Ag2Mg4Ga2Se3S5 (P1)

This crystal was modelled from AgCd2GaS4 (Pmn21) by replacing Cd by Mg, then replacing 37.5% of the S by Se in an ordered pattern.

We optimised the atoms and lattice with plane-wave r2SCAN in VASP. We then ran the hybrid HSE06@PBE (GPAW) on the result. For comparison we relaxed it with PBEsol (VASP).

Computing times, on virtual CPUs of a shared AMD EPYC server
Method | k-points | One run
r2SCAN (VASP) | 3×4×4 | not given
PBEsol (VASP) | 3×4×4 | not given
mBJ (VASP) | 3×4×4 | not given
HSE06@PBE (GPAW) | 2×2×2 | 3.2 min on 4 CPUs
One run is the wall time to compute the 16-atom cell from scratch, at fixed geometry with those k-points, plus any analysis of its bands, orbitals and charges, which differs between methods.

The formation energy's elemental references include the S8 molecule.

The crystal is triclinic (P1). Its primitive cell in extended XYZ format, in Å:
16
Lattice="8.2085 -0.0036 0.0304 0.003 -6.9109 0.0008 -0.0245 0.0008 -6.5894" pbc="T T T"
S 8.163 -2.478 -5.967
S 4.07 -2.099 -5.66
S 8.191 -4.744 -2.354
S 6.298 -5.733 -5.832
S 2.158 -1.196 -2.549
Se 4.071 -4.465 -2.617
Se 6.048 -1.157 -2.542
Se 1.892 -5.77 -5.856
Ga 4.044 -2.191 -3.372
Ga 8.165 -4.664 -0.066
Ag 4.165 -4.506 -6.546
Ag 0.067 -2.4 -3.449
Mg 6.19 -5.653 -3.386
Mg 2.024 -1.3 -0.096
Mg 1.981 -5.78 -3.287
Mg 6.15 -1.177 -6.554

Method | Band gap (eV) | Formation energy (eV/atom) | Volume per atom (Å³) | Harmonic-mean electron mass (m_e)
r2SCAN | 2.37 | −1.092 | 23.36 | 0.217
HSE06@PBE | 2.97 | n/a | n/a | n/a
PBEsol | 1.80 | −0.909 | 23.01 | 0.182

In r2SCAN the gap is indirect; the valence edge is mainly Se p and Ag d.

At 0 K, the machine-learned potential PET-MAD-S 1.6 finds no imaginary vibration in a supercell of 64 atoms.